Computed properties of TaAsBr (R3m)

The starting structure is that of NbSe2 (R3m), with Nb replaced by Ta and Se replaced by equal parts of As and Br in one ordered arrangement.

Structure relaxed by PBE+D3(BJ) in the program VASP.

Computing times, on virtual CPUs of a shared server
Method | k-points | One run
PBE+D3(BJ) (VASP) | 13×13×13 | 3.5 min on 1 CPU
One run is the wall time to compute the 3-atom cell from scratch, at fixed geometry with those k-points, plus any analysis of its bands, orbitals and charges, which differs between methods.

The density of states is a broadened average over interpolated bands, and can be 20% or more from the value at the Fermi level itself. The formation energy's elemental references include the Br2 molecule. The Fermi velocity is from interpolated bands, which at times puts it 10 to 20% too low.

The crystal is trigonal (R3m). Its primitive cell in fractional coordinates:
a, b, c = 3.444, 3.444, 6.608 Å; α, β, γ = 90°, 105.1°, 60°
As 0.1544 0.4228 0.7315
Br 0.5181 0.2409 0.2772
Ta 0.6562 0.6719 0.9843

Method | Formation energy (eV/atom) | Volume per atom (Å³) | Density of states at E_F (states/eV per atom) | Mean Fermi velocity (10⁵ m/s)
PBE+D3(BJ) | −0.394 | 21.57 | 0.96 | 2.1

It has no band gap in PBE+D3(BJ), and the states at the Fermi level are mainly Ta d.